Trigonal BaGeO3 from first principles

BaGeO3 was built from PbGeO3 (R32; itself made from Al2O3 by substitution) by replacing Pb by Ba.

How was it computed?
PBE: plane-wave DFT (our DFT code), gave the structure
HSE06@PBE: hybrid DFT (GPAW), at the PBE geometry
MACE-MPA-0+D3(BJ): machine-learned potential, relaxed for itself

Computing times, on virtual CPUs of a shared Intel Xeon (Granite Rapids) server
Method | k-points | One run
PBE (our DFT code) | 6×6×6 | 27 s on 1 CPU
r2SCAN+rVV10 (our DFT code) | 6×6×6 | 47 s on 1 CPU
HSE06@PBE (GPAW) | 3×3×3 | not given
MACE-MPA-0+D3(BJ) | n/a | under 1 s on 1 CPU
One run is the wall time to compute the 10-atom cell from scratch, at fixed geometry with those k-points, plus any analysis of its bands, orbitals and charges, which differs between methods.

A machine-learned potential finds that this structure, once disturbed, distorts and gains at least 372 meV per atom. The HSE06@PBE k-mesh misses a band edge, which was reached by a step of 0.08 eV along the PBE bands.

Where are the atoms?
The crystal is trigonal (R32). Its primitive cell in POSCAR format:
BaGeO3
1.0
3.037 1.7534 4.5592
-3.037 1.7534 4.5592
0 -3.5068 4.5592
O Ge Ba
6 2 2
Direct
0.7701 0.2299 0
0.108 0.5 0.892
0.2299 0 0.7701
0 0.7701 0.2299
0.5 0.892 0.108
0.892 0.108 0.5
0.901 0.901 0.901
0.099 0.099 0.099
0.3689 0.3689 0.3689
0.6311 0.6311 0.6311

What does the calculation predict?
Property | PBE | HSE06@PBE | MACE-MPA-0+D3(BJ)
Band gap (eV) | 0.86 | 2.05 | n/a
Formation energy (eV/atom) | −1.806 | n/a | −2.061
Volume per atom (Å³) | 14.57 | n/a | 14.64
Harmonic-mean electron mass (m_e) | 0.392 | n/a | n/a

In PBE the gap is indirect; the valence edge is mainly O p; the conduction edge is mainly O p and Ge s. In VASP, PBE gives a band gap of 0.74 eV.

What is known of its stability?
At 0 K, PBE finds it unstable, with imaginary vibration at the zone centre (down to 196i cm⁻¹).